Relaxed structures: CaCl2

In CaCl2, every Cl atom was replaced by F, Br or I. Each began in the structure of CaCl2, and the atoms and the lattice relaxed within its symmetry.

CaCl2 (Pnnm), relaxed in PBEsol (VASP):
{"group": "Pnnm", "cell": {"a": 6.202, "b": 6.421, "c": 4.129}, "sites": [["Ca", "2a", 0, 0, 0], ["Cl", "4g", 0.2276, 0.1666, 0.5]]}

CaCl2 (Pnnm), relaxed in PBEsol+D3(BJ) (GPAW):
{"group": "Pnnm", "cell": {"a": 6.045, "b": 6.333, "c": 4.072}, "sites": [["Ca", "2a", 0, 0, 0], ["Cl", "4g", 0.2456, 0.1508, 0.5]]}

CaF2 (Pnnm), relaxed in PBEsol (VASP):
{"group": "Pnnm", "cell": {"a": 5.158, "b": 5.16, "c": 3.549}, "sites": [["Ca", "2a", 0, 0, 0], ["F", "4g", 0.1879, 0.197, 0.5]]}

CaBr2 (Pnnm), unstable to distortion according to a learned potential, relaxed in LDA (SIESTA):
{"group": "Pnnm", "cell": {"a": 6.314, "b": 6.736, "c": 4.208}, "sites": [["Br", "4g", 0.2452, 0.646, 0], ["Ca", "2a", 0, 0, 0]]}

CaI2 (Pnnm), relaxed in PBEsol+D3(BJ) (GPAW):
{"group": "Pnnm", "cell": {"a": 6.857, "b": 7.407, "c": 4.447}, "sites": [["Ca", "2a", 0, 0, 0], ["I", "4g", 0.2418, 0.6503, 0]]}

CaI2 (Pnnm), relaxed in LDA (SIESTA):
{"group": "Pnnm", "cell": {"a": 6.839, "b": 7.4, "c": 4.448}, "sites": [["Ca", "2a", 0, 0, 0], ["I", "4g", 0.2422, 0.6493, 0]]}

CaBr2 (Pnnm), held on the lattice of CaCl2, relaxed in PBEsol (VASP):
{"group": "Pnnm", "cell": {"a": 6.2, "b": 6.423, "c": 4.131}, "sites": [["Br", "4g", 0.2374, 0.6365, 0], ["Ca", "2a", 0, 0, 0]]}

CaBr2 (Pnnm), held on the lattice of CaCl2, relaxed in LDA (SIESTA):
{"group": "Pnnm", "cell": {"a": 5.962, "b": 6.315, "c": 4.051}, "sites": [["Br", "4g", 0.2334, 0.6348, 0], ["Ca", "2a", 0, 0, 0]]}
